Relaxed structures: Na2H11PO8

A uniaxial stress strained Na2H11PO8 along [100]. Positive strain is tensile. The atoms and the rest of the lattice relaxed, so that the only stress is the imposed one.

Na2H11PO8 (Pmn21), relaxed in r2SCAN+D3(BJ):
{"group": "Pmn2_1", "cell": {"a": 7.062, "b": 6.394, "c": 8.994}, "sites": [["H", "2a", 0, 0.1017, 0.154], ["H", "4b", 0.1112, 0.8168, 0.4581], ["H", "4b", 0.1669, 0.5542, 0.895], ["H", "4b", 0.2078, 0.7859, 0.8553], ["H", "4b", 0.2165, 0.154, 0.754], ["H", "4b", 0.2485, 0.8654, 0.0838], ["Na", "2a", 0, 0.4929, 0.6514], ["Na", "2a", 0, 0.5371, 0.2282], ["O", "2a", 0, 0.3835, 0.9856], ["O", "2a", 0, 0.7249, 0.4599], ["O", "4b", 0.1795, 0.044, 0.9376], ["O", "4b", 0.2301, 0.6431, 0.8214], ["O", "4b", 0.2367, 0.2365, 0.6637], ["P", "2a", 0, 0.1469, 0.0006]]}

Na2H11PO8 (Pmn21), relaxed in rVV10:
{"group": "Pmn2_1", "cell": {"a": 7.146, "b": 6.424, "c": 9.137}, "sites": [["H", "2a", 0, 0.1008, 0.1527], ["H", "4b", 0.1114, 0.8175, 0.4585], ["H", "4b", 0.1665, 0.5532, 0.8947], ["H", "4b", 0.2081, 0.7862, 0.8551], ["H", "4b", 0.2145, 0.1517, 0.7537], ["H", "4b", 0.25, 0.1334, 0.5839], ["Na", "2a", 0, 0.4938, 0.6504], ["Na", "2a", 0, 0.5397, 0.229], ["O", "2a", 0, 0.3867, 0.9875], ["O", "2a", 0, 0.7251, 0.4603], ["O", "4b", 0.1799, 0.0445, 0.9373], ["O", "4b", 0.2301, 0.6421, 0.8212], ["O", "4b", 0.2354, 0.2353, 0.6641], ["P", "2a", 0, 0.1478, 0.0008]]}

Na2H11PO8 (Pmn21), relaxed in r2SCAN+D3(BJ)-ATM:
{"group": "Pmn2_1", "cell": {"a": 7.074, "b": 6.399, "c": 9.016}, "sites": [["H", "2a", 0, 0.1018, 0.1534], ["H", "4b", 0.111, 0.8166, 0.458], ["H", "4b", 0.1666, 0.5541, 0.8949], ["H", "4b", 0.2076, 0.7857, 0.8555], ["H", "4b", 0.2165, 0.1541, 0.7539], ["H", "4b", 0.2483, 0.8654, 0.0841], ["Na", "2a", 0, 0.493, 0.6515], ["Na", "2a", 0, 0.5369, 0.2282], ["O", "2a", 0, 0.3835, 0.9855], ["O", "2a", 0, 0.7248, 0.4598], ["O", "4b", 0.1793, 0.0442, 0.9376], ["O", "4b", 0.2298, 0.6429, 0.8216], ["O", "4b", 0.2368, 0.2364, 0.6639], ["P", "2a", 0, 0.1469, 0.0003]]}

Na2H11PO8 (Pmn21), -1.5% uniaxial strain along [100], relaxed in r2SCAN+D3(BJ):
{"group": "Pmn2_1", "cell": {"a": 6.957, "b": 6.423, "c": 9.027}, "sites": [["H", "2a", 0, 0.1011, 0.1534], ["H", "4b", 0.1124, 0.812, 0.4575], ["H", "4b", 0.1671, 0.5553, 0.8956], ["H", "4b", 0.2082, 0.7863, 0.8558], ["H", "4b", 0.2176, 0.1533, 0.7536], ["H", "4b", 0.25, 0.1349, 0.5837], ["Na", "2a", 0, 0.4933, 0.6518], ["Na", "2a", 0, 0.536, 0.2277], ["O", "2a", 0, 0.3818, 0.9859], ["O", "2a", 0, 0.7197, 0.4594], ["O", "4b", 0.1819, 0.0435, 0.9375], ["O", "4b", 0.2301, 0.644, 0.8219], ["O", "4b", 0.2371, 0.2359, 0.6639], ["P", "2a", 0, 0.1461, 0.0006]]}

Na2H11PO8 (Pmn21), -1.5% uniaxial strain along [100], relaxed in rVV10:
{"group": "Pmn2_1", "cell": {"a": 7.039, "b": 6.453, "c": 9.172}, "sites": [["H", "2a", 0, 0.0999, 0.1519], ["H", "4b", 0.1126, 0.8128, 0.4579], ["H", "4b", 0.1668, 0.5541, 0.8953], ["H", "4b", 0.2086, 0.7863, 0.8555], ["H", "4b", 0.2154, 0.151, 0.7533], ["H", "4b", 0.2484, 0.1337, 0.5838], ["Na", "2a", 0, 0.4943, 0.6508], ["Na", "2a", 0, 0.5385, 0.2285], ["O", "2a", 0, 0.3849, 0.988], ["O", "2a", 0, 0.72, 0.46], ["O", "4b", 0.1822, 0.0439, 0.937], ["O", "4b", 0.2302, 0.6429, 0.8217], ["O", "4b", 0.2358, 0.2347, 0.6642], ["P", "2a", 0, 0.147, 0.0007]]}

Na2H11PO8 (Pmn21), -1.5% uniaxial strain along [100], relaxed in r2SCAN+D3(BJ)-ATM:
{"group": "Pmn2_1", "cell": {"a": 6.968, "b": 6.428, "c": 9.048}, "sites": [["H", "2a", 0, 0.101, 0.1528], ["H", "4b", 0.1123, 0.812, 0.4574], ["H", "4b", 0.1668, 0.555, 0.8955], ["H", "4b", 0.208, 0.7859, 0.856], ["H", "4b", 0.2175, 0.1534, 0.7535], ["H", "4b", 0.2499, 0.865, 0.084], ["Na", "2a", 0, 0.4935, 0.6518], ["Na", "2a", 0, 0.5358, 0.2277], ["O", "2a", 0, 0.3816, 0.9859], ["O", "2a", 0, 0.7198, 0.4593], ["O", "4b", 0.1816, 0.0435, 0.9374], ["O", "4b", 0.2298, 0.6437, 0.8221], ["O", "4b", 0.2371, 0.2359, 0.664], ["P", "2a", 0, 0.146, 0.0003]]}

Na2H11PO8 (Pmn21), +1.5% uniaxial strain along [100], relaxed in r2SCAN+D3(BJ):
{"group": "Pmn2_1", "cell": {"a": 7.168, "b": 6.367, "c": 8.96}, "sites": [["H", "2a", 0, 0.1025, 0.1548], ["H", "4b", 0.1099, 0.8213, 0.4587], ["H", "4b", 0.167, 0.5533, 0.8944], ["H", "4b", 0.2075, 0.7857, 0.8549], ["H", "4b", 0.2156, 0.1547, 0.7543], ["H", "4b", 0.2471, 0.8658, 0.0839], ["Na", "2a", 0, 0.4924, 0.6511], ["Na", "2a", 0, 0.5383, 0.2285], ["O", "2a", 0, 0.3852, 0.9851], ["O", "2a", 0, 0.7298, 0.4602], ["O", "4b", 0.1772, 0.0445, 0.9378], ["O", "4b", 0.2303, 0.6424, 0.821], ["O", "4b", 0.2365, 0.237, 0.6636], ["P", "2a", 0, 0.1475, 0.0006]]}

Na2H11PO8 (Pmn21), +1.5% uniaxial strain along [100], relaxed in rVV10:
{"group": "Pmn2_1", "cell": {"a": 7.253, "b": 6.397, "c": 9.103}, "sites": [["H", "2a", 0, 0.1013, 0.1533], ["H", "4b", 0.1101, 0.8221, 0.4591], ["H", "4b", 0.1664, 0.5521, 0.8942], ["H", "4b", 0.2076, 0.7858, 0.8546], ["H", "4b", 0.2138, 0.1525, 0.754], ["H", "4b", 0.2483, 0.8668, 0.084], ["Na", "2a", 0, 0.4933, 0.65], ["Na", "2a", 0, 0.5406, 0.2295], ["O", "2a", 0, 0.3883, 0.9871], ["O", "2a", 0, 0.7301, 0.4607], ["O", "4b", 0.1776, 0.045, 0.9374], ["O", "4b", 0.2301, 0.6413, 0.8208], ["O", "4b", 0.2354, 0.236, 0.664], ["P", "2a", 0, 0.1484, 0.0008]]}

Na2H11PO8 (Pmn21), +1.5% uniaxial strain along [100], relaxed in r2SCAN+D3(BJ)-ATM:
{"group": "Pmn2_1", "cell": {"a": 7.181, "b": 6.371, "c": 8.981}, "sites": [["H", "2a", 0, 0.1028, 0.1541], ["H", "4b", 0.1097, 0.8209, 0.4587], ["H", "4b", 0.1668, 0.5533, 0.8943], ["H", "4b", 0.2074, 0.7856, 0.855], ["H", "4b", 0.2157, 0.1548, 0.7543], ["H", "4b", 0.2467, 0.8659, 0.0843], ["Na", "2a", 0, 0.4924, 0.6514], ["Na", "2a", 0, 0.538, 0.2285], ["O", "2a", 0, 0.3852, 0.9849], ["O", "2a", 0, 0.7295, 0.4602], ["O", "4b", 0.177, 0.0448, 0.9377], ["O", "4b", 0.23, 0.6423, 0.8211], ["O", "4b", 0.2366, 0.2369, 0.6638], ["P", "2a", 0, 0.1477, 0.0003]]}

Na2H11PO8 (Pmn21), +3% uniaxial strain along [100], relaxed in r2SCAN+D3(BJ):
{"group": "Pmn2_1", "cell": {"a": 7.274, "b": 6.34, "c": 8.927}, "sites": [["H", "2a", 0, 0.1038, 0.1554], ["H", "4b", 0.1086, 0.8252, 0.4592], ["H", "4b", 0.1674, 0.5528, 0.8939], ["H", "4b", 0.2075, 0.7859, 0.8545], ["H", "4b", 0.2149, 0.1554, 0.7548], ["H", "4b", 0.2454, 0.8664, 0.0841], ["Na", "2a", 0, 0.4917, 0.6513], ["Na", "2a", 0, 0.5392, 0.2286], ["O", "2a", 0, 0.3871, 0.9842], ["O", "2a", 0, 0.7339, 0.4605], ["O", "4b", 0.1751, 0.0453, 0.938], ["O", "4b", 0.2307, 0.642, 0.8205], ["O", "4b", 0.2362, 0.2374, 0.6635], ["P", "2a", 0, 0.1485, 0.0006]]}

Na2H11PO8 (Pmn21), +3% uniaxial strain along [100], relaxed in rVV10:
{"group": "Pmn2_1", "cell": {"a": 7.36, "b": 6.371, "c": 9.068}, "sites": [["H", "2a", 0, 0.1022, 0.154], ["H", "4b", 0.1088, 0.8261, 0.4594], ["H", "4b", 0.1666, 0.5516, 0.894], ["H", "4b", 0.2075, 0.7859, 0.8543], ["H", "4b", 0.2134, 0.1534, 0.7543], ["H", "4b", 0.2466, 0.8673, 0.0841], ["Na", "2a", 0, 0.4924, 0.6498], ["Na", "2a", 0, 0.5415, 0.2297], ["O", "2a", 0, 0.3901, 0.9866], ["O", "2a", 0, 0.7344, 0.4609], ["O", "4b", 0.1755, 0.0458, 0.9375], ["O", "4b", 0.2304, 0.6408, 0.8206], ["O", "4b", 0.2358, 0.2365, 0.6638], ["P", "2a", 0, 0.1492, 0.0008]]}

Na2H11PO8 (Pmn21), +3% uniaxial strain along [100], relaxed in r2SCAN+D3(BJ)-ATM:
{"group": "Pmn2_1", "cell": {"a": 7.287, "b": 6.345, "c": 8.947}, "sites": [["H", "2a", 0, 0.1042, 0.1547], ["H", "4b", 0.1084, 0.8246, 0.4593], ["H", "4b", 0.1672, 0.5528, 0.8937], ["H", "4b", 0.2073, 0.7857, 0.8545], ["H", "4b", 0.215, 0.1554, 0.7547], ["H", "4b", 0.2452, 0.8665, 0.0845], ["Na", "2a", 0, 0.4916, 0.6516], ["Na", "2a", 0, 0.5389, 0.2286], ["O", "2a", 0, 0.3871, 0.984], ["O", "2a", 0, 0.7335, 0.4606], ["O", "4b", 0.1748, 0.0455, 0.9379], ["O", "4b", 0.2303, 0.642, 0.8205], ["O", "4b", 0.2364, 0.2373, 0.6637], ["P", "2a", 0, 0.1486, 0.0002]]}

Na2H11PO8 (Pmn21), +3% uniaxial strain along [100], other dimensions held, relaxed in r2SCAN+D3(BJ):
{"group": "Pmn2_1", "cell": {"a": 7.274, "b": 6.394, "c": 8.995}, "sites": [["H", "2a", 0, 0.1024, 0.1533], ["H", "4b", 0.1085, 0.8229, 0.4588], ["H", "4b", 0.1664, 0.552, 0.8943], ["H", "4b", 0.2065, 0.7834, 0.8551], ["H", "4b", 0.2154, 0.1556, 0.7542], ["H", "4b", 0.2453, 0.8656, 0.0848], ["Na", "2a", 0, 0.4915, 0.6511], ["Na", "2a", 0, 0.5379, 0.2285], ["O", "2a", 0, 0.3842, 0.9845], ["O", "2a", 0, 0.7321, 0.4604], ["O", "4b", 0.1752, 0.045, 0.9375], ["O", "4b", 0.2293, 0.6407, 0.8215], ["O", "4b", 0.2367, 0.2372, 0.6637], ["P", "2a", 0, 0.1472, 0.9997]]}

Na2H11PO8 (Pmn21), +3% uniaxial strain along [100], other dimensions held, relaxed in rVV10:
{"group": "Pmn2_1", "cell": {"a": 7.36, "b": 6.423, "c": 9.138}, "sites": [["H", "2a", 0, 0.1005, 0.1519], ["H", "4b", 0.1087, 0.8241, 0.459], ["H", "4b", 0.1657, 0.5507, 0.8944], ["H", "4b", 0.2065, 0.7835, 0.855], ["H", "4b", 0.2135, 0.1536, 0.7539], ["H", "4b", 0.2469, 0.8666, 0.0849], ["Na", "2a", 0, 0.4928, 0.6497], ["Na", "2a", 0, 0.5403, 0.2294], ["O", "2a", 0, 0.3871, 0.987], ["O", "2a", 0, 0.7328, 0.4607], ["O", "4b", 0.1756, 0.0454, 0.937], ["O", "4b", 0.2289, 0.6395, 0.8215], ["O", "4b", 0.2354, 0.2362, 0.664], ["P", "2a", 0, 0.1479, 0.9999]]}

Na2H11PO8 (Pmn21), +3% uniaxial strain along [100], other dimensions held, relaxed in r2SCAN+D3(BJ)-ATM:
{"group": "Pmn2_1", "cell": {"a": 7.287, "b": 6.399, "c": 9.015}, "sites": [["H", "2a", 0, 0.1029, 0.1527], ["H", "4b", 0.1083, 0.8223, 0.4588], ["H", "4b", 0.1661, 0.552, 0.8942], ["H", "4b", 0.2063, 0.7833, 0.8552], ["H", "4b", 0.2155, 0.1556, 0.7542], ["H", "4b", 0.245, 0.8657, 0.0852], ["Na", "2a", 0, 0.4914, 0.6515], ["Na", "2a", 0, 0.5376, 0.2284], ["O", "2a", 0, 0.3842, 0.9842], ["O", "2a", 0, 0.7316, 0.4604], ["O", "4b", 0.175, 0.0453, 0.9375], ["O", "4b", 0.2289, 0.6407, 0.8215], ["O", "4b", 0.2369, 0.237, 0.6639], ["P", "2a", 0, 0.1474, 0.9993]]}
